Computed properties of CdSnHg2TeS3 (I4/mmm)

CdSnHg2TeS3 was built from PbHgTe2 (P4/mmm; itself made from PbTe by substitution) by replacing Pb by Sn, then making a 1 + 1 superlattice of Sn and Cd (001) planes, then replacing 75% of the Te by S in an ordered pattern.

How was it computed?
PBEsol: plane-wave DFT (VASP), gave the structure
SevenNet-l3i5: machine-learned potential, relaxed for itself

Computing times, on virtual CPUs of a shared server
Method | k-points | One run
PBEsol (VASP) | 5×5×5 | 3.9 min on 2 CPUs
SevenNet-l3i5 | n/a | under 1 s on 1 CPU
One run is the wall time to compute the 16-atom cell from scratch, at fixed geometry with those k-points, plus any analysis of its bands, orbitals and charges, which differs between methods.

A machine-learned potential finds that this structure, once disturbed, distorts and gains at least 60 meV per atom. The density of states is a broadened average over interpolated bands, and can be 20% or more from the value at the Fermi level itself. The orbitals' densities at the program's own Fermi level add up to more than the PBEsol density of states. Two such values in three are over 10% too low, and some by half. The formation energy's elemental references include the S8 molecule.

Where are the atoms?
The crystal is tetragonal (I4/mmm). Its primitive cell in fractional coordinates:
a, b, c = 5.65, 5.65, 12.103 Å; α, β, γ = 103.5°, 103.5°, 90°
S 0 0 0
S 0.5 0.5 0
S 0.25 0.25 0.5
S 0.75 0.75 0.5
S 0.1269 0.6269 0.2537
S 0.3731 0.8731 0.7463
Te 0.617 0.117 0.2341
Te 0.883 0.383 0.7659
Hg 0.1223 0.1223 0.2446
Hg 0.6223 0.6223 0.2446
Hg 0.3777 0.3777 0.7554
Hg 0.8777 0.8777 0.7554
Cd 0.0123 0.5123 0.0246
Cd 0.4877 0.9877 0.9754
Sn 0.25 0.75 0.5
Sn 0.75 0.25 0.5

What is known of its stability?
At 0 K, SevenNet-l3i5 finds it unstable, with imaginary vibration at the zone centre (down to 88i cm⁻¹).

What does the calculation predict?
Property | Method and value
Formation energy (eV/atom) | PBEsol gives −0.232, SevenNet-l3i5 gives −0.189
Volume per atom (Å³) | PBEsol gives 22.79, SevenNet-l3i5 gives 24.37
Density of states within 0.4 eV of E_F (states/eV per atom) | PBEsol gives 0.25

It has no band gap in PBEsol.